Relaxed structures: Ba3Ag8

The amount of Pd in Ba3Ag8 was varied, by putting it in place of one Ag atom (site 3 of 4) in cells of 22 and 11 atoms. In each cell the atoms and the lattice relaxed.

Ba3Ag8 (Immm), relaxed in PBEsol:
{"group": "Immm", "cell": {"a": 4.417, "b": 4.666, "c": 28.247}, "sites": [["Ag", "4i", 0, 0, 0.252], ["Ag", "4i", 0, 0, 0.4514], ["Ag", "4j", 0, 0.5, 0.3052], ["Ag", "4j", 0, 0.5, 0.4013], ["Ba", "2a", 0, 0, 0], ["Ba", "4j", 0, 0.5, 0.1499]]}

Ba3Ag8 (Immm), relaxed in HISS:
{"group": "Immm", "cell": {"a": 4.583, "b": 4.81, "c": 28.857}, "sites": [["Ag", "4i", 0, 0, 0.2516], ["Ag", "4i", 0, 0, 0.451], ["Ag", "4j", 0, 0.5, 0.3041], ["Ag", "4j", 0, 0.5, 0.4008], ["Ba", "2a", 0, 0, 0], ["Ba", "4j", 0, 0.5, 0.1506]]}

Ba3Ag8 (Immm), relaxed in HSE06:
{"group": "Immm", "cell": {"a": 4.568, "b": 4.803, "c": 28.844}, "sites": [["Ag", "4i", 0, 0, 0.2517], ["Ag", "4i", 0, 0, 0.4511], ["Ag", "4j", 0, 0.5, 0.3043], ["Ag", "4j", 0, 0.5, 0.4009], ["Ba", "2a", 0, 0, 0], ["Ba", "4j", 0, 0.5, 0.1506]]}

Pd substituting for Ag (site 3 of 4) in Ba3Ag8 (Immm), 6.25% Pd, relaxed in r2SCAN:
22
Lattice="4.5116 4.7974 0 4.5099 -4.7958 0 -2.2558 -2.3987 -13.9608" pbc="T T T"
Ba 2.286 -2.411 -13.859
Ba 6.735 -2.384 -13.859
Ag 0.014 -0.052 -12.546
Ag 4.497 0.053 -12.546
Pd 4.51 -2.397 -11.413
Ag 0 -2.398 -11.068
Ba 2.255 -4.796 -9.807
Ba 2.255 0 -9.8
Ag 4.51 -2.397 -8.751
Ag 0 -2.398 -8.267
Ag 4.511 -4.639 -7.082
Ag 4.51 -0.156 -7.082
Ag 2.438 -2.397 -6.926
Ag 6.583 -2.398 -6.926
Ag 2.255 0 -5.494
Ag 6.766 0.001 -5.499
Ba 4.511 2.399 -4.294
Ba 4.51 -2.397 -4.118
Ag 2.255 0 -2.737
Ag 6.766 0.001 -2.742
Ag 2.214 -2.396 -1.357
Ag 2.296 2.397 -1.357

Pd substituting for Ag (site 3 of 4) in Ba3Ag8 (Immm), 6.25% Pd, relaxed in PBEsol:
22
Lattice="4.3947 4.7268 0 4.3951 -4.7271 0 -2.1973 -2.3634 -13.8759" pbc="T T T"
Ba 2.227 -2.389 -13.774
Ba 6.562 -2.338 -13.774
Ag 0.026 -0.064 -12.48
Ag 4.369 0.064 -12.48
Pd 4.395 -2.364 -11.369
Ag 0 -2.363 -11
Ba 2.198 -4.727 -9.766
Ba 2.197 0 -9.752
Ag 4.395 -2.364 -8.732
Ag 0 -2.363 -8.239
Ag 4.395 -4.572 -7.048
Ag 4.395 -0.156 -7.048
Ag 2.39 -2.363 -6.874
Ag 6.4 -2.364 -6.874
Ag 2.197 0 -5.431
Ag 6.592 0 -5.435
Ba 4.395 2.363 -4.261
Ba 4.395 -2.364 -4.071
Ag 2.197 0 -2.708
Ag 6.592 0 -2.713
Ag 2.132 -2.363 -1.341
Ag 2.263 2.363 -1.341

Pd substituting for Ag (site 3 of 4) in Ba3Ag8 (Immm), 6.25% Pd, relaxed in HSE06:
22
Lattice="4.5353 4.8655 0 4.535 -4.8652 0 -2.2676 -2.4328 -14.1579" pbc="T T T"
Ba 2.307 -2.45 -14.036
Ba 6.763 -2.415 -14.036
Ag 0.015 -0.059 -12.717
Ag 4.52 0.059 -12.717
Pd 4.535 -2.433 -11.602
Ag 0 -2.433 -11.211
Ba 2.267 -4.865 -9.946
Ba 2.268 0 -9.938
Ag 4.535 -2.433 -8.91
Ag 0 -2.433 -8.37
Ag 4.537 -4.693 -7.193
Ag 4.533 -0.172 -7.193
Ag 2.475 -2.431 -7.022
Ag 6.595 -2.435 -7.022
Ag 2.268 0 -5.565
Ag 6.803 0 -5.575
Ba 4.535 2.433 -4.373
Ba 4.535 -2.433 -4.173
Ag 2.268 0 -2.774
Ag 6.803 0 -2.781
Ag 2.217 -2.431 -1.372
Ag 2.318 2.431 -1.372

Pd substituting for Ag (site 3 of 4) in Ba3Ag8 (Immm), 12.5% Pd, relaxed in r2SCAN:
11
Lattice="-4.5031 0 0 0 4.7213 0 2.2516 -2.3606 -14.0448" pbc="T T T"
Ba -2.252 2.361 -13.866
Ag 0 0 -12.621
Pd 0 2.361 -11.303
Ba -2.252 0 -9.95
Ag 0 2.361 -8.607
Ag 0 0 -7.112
Ag -2.252 2.361 -6.997
Ag -2.252 0 -5.508
Ba 0 2.361 -4.218
Ag -2.252 0 -2.751
Ag -2.252 2.361 -1.336

Pd substituting for Ag (site 3 of 4) in Ba3Ag8 (Immm), 12.5% Pd, relaxed in PBEsol:
11
Lattice="-4.3939 0 0 0 4.6437 0 2.197 -2.3218 -13.9696" pbc="T T T"
Ba -2.197 2.322 -13.796
Ag 0 0 -12.567
Pd 0 2.322 -11.249
Ba -2.197 0 -9.91
Ag 0 2.322 -8.585
Ag 0 0 -7.08
Ag -2.197 2.322 -6.948
Ag -2.197 0 -5.449
Ba 0 2.322 -4.184
Ag -2.197 0 -2.727
Ag -2.197 2.322 -1.321

Pd substituting for Ag (site 3 of 4) in Ba3Ag8 (Immm), 12.5% Pd, relaxed in HISS:
11
Lattice="-4.5337 0 0 0 4.7853 0 2.2669 -2.3927 -14.2785" pbc="T T T"
Ba -2.267 2.393 -14.073
Ag 0 0 -12.831
Pd 0 2.393 -11.495
Ba -2.267 0 -10.124
Ag 0 2.393 -8.761
Ag 0 0 -7.235
Ag -2.267 2.393 -7.114
Ag -2.267 0 -5.594
Ba 0 2.393 -4.294
Ag -2.267 0 -2.797
Ag -2.267 2.393 -1.353

Pd substituting for Ag (site 3 of 4) in Ba3Ag8 (Immm), 12.5% Pd, relaxed in HSE06:
11
Lattice="-4.5281 0 0 0 4.779 0 2.264 -2.3895 -14.2478" pbc="T T T"
Ba -2.264 2.389 -14.039
Ag 0 0 -12.8
Pd 0 2.389 -11.474
Ba -2.264 0 -10.101
Ag 0 2.389 -8.748
Ag 0 0 -7.221
Ag -2.264 2.389 -7.097
Ag -2.264 0 -5.579
Ba 0 2.389 -4.289
Ag -2.264 0 -2.789
Ag -2.264 2.389 -1.349
